Crystal record: Li2ZnGeS2Se2 (Fmm2)

Li2ZnGeS2Se2 was derived from Cu2ZnGeS2Se2 (Fmm2) by replacing Cu by Li.

How was it computed?
Structure relaxed by r2SCAN in the program VASP. Also run on that structure: the hybrid HSE06 (VASP). Relaxed separately: PBEsol (VASP) and the machine-learned potential SevenNet-l3i5.

Computing times, on virtual CPUs of a shared Intel Xeon server
Method | k-points | One run
r2SCAN (VASP) | 8×8×8 | not given
r2SCAN (GPAW) | 8×8×8 | 14 min on 8 CPUs
PBEsol (VASP) | 8×8×8 | not given
HSE06 (VASP) | 8×8×8 | not given
SevenNet-l3i5 | n/a | under 1 s on 1 CPU
One run is the wall time to compute the 8-atom cell from scratch, at fixed geometry with those k-points, plus any analysis of its bands, orbitals and charges, which differs between methods. HSE06 (VASP) takes its exact exchange from every second k-point along each axis.

The formation energy's elemental references include the S8 molecule.

Where are the atoms?
The crystal is orthorhombic (Fmm2). Its primitive cell in extended XYZ format, in Å:
8
Lattice="0 3.8753 5.799 3.7872 0 5.799 3.7872 3.8753 0" pbc="T T T"
S 1.988 3.875 4.4
S 5.587 3.875 4.4
Li 5.681 5.813 5.809
Li 1.894 1.938 0.01
Zn 3.787 3.875 8.89
Ge 3.787 3.875 3.053
Se 3.787 1.886 7.442
Se 3.787 5.864 7.442

Li has 2 S at 2.40 and 2 Se at 2.50 Å; Zn has 2 S at 2.38 and 2 Se at 2.46 Å; Ge has 2 S at 2.25 and 2 Se at 2.36 Å.

What does the calculation predict?
Property | r2SCAN | HSE06 | PBEsol | SevenNet-l3i5
Band gap (eV) | 1.71 | 2.40 | 1.21 | n/a
Formation energy (eV/atom) | −0.962 | n/a | −0.805 | −0.823
Volume per atom (Å³) | 21.28 | n/a | 20.98 | 22.02
Bulk modulus (GPa) | n/a | n/a | n/a | 38

In r2SCAN the gap is direct; the valence edge is mainly Se p.

What is known of its stability?
At 0 K, SevenNet-l3i5 finds no imaginary vibration in a supercell of 64 atoms.